Orthorhombic La4PtCu3 from first principles

This crystal was modelled from Y4PtCu3 (Pmm2) by replacing Y by La.

Our DFT code relaxed the cell in r2SCAN, with our DFT code's soft PAW datasets, plane waves to 500 eV, Gaussian smearing of 0.1 eV. A copy was also relaxed with the hybrid HISS+SOC (our DFT code) and PBEsol (our DFT code).

Computing times, on virtual CPUs of a shared AMD EPYC server
Method | k-points | One run
r2SCAN (our DFT code) | 10×9×4 | 3.1 min on 1 CPU
PBEsol (our DFT code) | 10×9×4 | 95 s on 1 CPU
r2SCAN+rVV10 (our DFT code) | 10×9×4 | 1.9 min on 1 CPU
HISS+SOC (our DFT code) | 8×7×3 | 5.4 min on 16 CPUs
One run is the wall time to compute the 8-atom cell from scratch, at fixed geometry with those k-points, plus any analysis of its bands, orbitals and charges, which differs between methods.

HISS+SOC tends to make a metal's bands too wide and its moments too large, so a GGA is often nearer to measurement. HISS is a doubly range-separated hybrid on PBE, with exact exchange only at middle range. The density of states is a broadened average over interpolated bands, and can be 20% or more from the value at the Fermi level itself.

Property | r2SCAN | HISS+SOC | PBEsol
Formation energy (eV/atom) | −0.436 | n/a | −0.369
Volume per atom (Å³) | 25.24 | 25.97 | 24.03
Bulk modulus (GPa) | 57 | n/a | 59
Density of states within 0.4 eV of E_F (states/eV per atom) | 0.86 | 0.69 | 0.95
Shear modulus (GPa) | 11 | n/a | 13
Debye temperature from elasticity (K) | 136 | n/a | 149

It has no band gap in r2SCAN, and the states at the Fermi level are mainly La d. It has none in HISS+SOC either. VdW-DF2 in the program VASP disagrees on the formation energy, giving −0.603 eV/atom. LDA in the program GPAW has no result, as it didn't converge within the allowed steps.

At 0 K, PBEsol finds no imaginary vibration at the zone centre.

data_La4PtCu3
_symmetry_space_group_name_H-M 'Pmm2'
_symmetry_Int_Tables_number 25
_cell_length_a 3.989
_cell_length_b 4.594
_cell_length_c 11.019
_cell_angle_alpha 90
_cell_angle_beta 90
_cell_angle_gamma 90
loop_
_atom_site_label
_atom_site_fract_x
_atom_site_fract_y
_atom_site_fract_z
Cu1 0 0.5 0.5675
Cu2 0.5 0 0.2035
Cu3 0.5 0.5 0.0743
La1 0 0 0.0015
La2 0 0.5 0.2771
La3 0.5 0 0.5077
La4 0.5 0.5 0.7766
Pt1 0 0 0.7189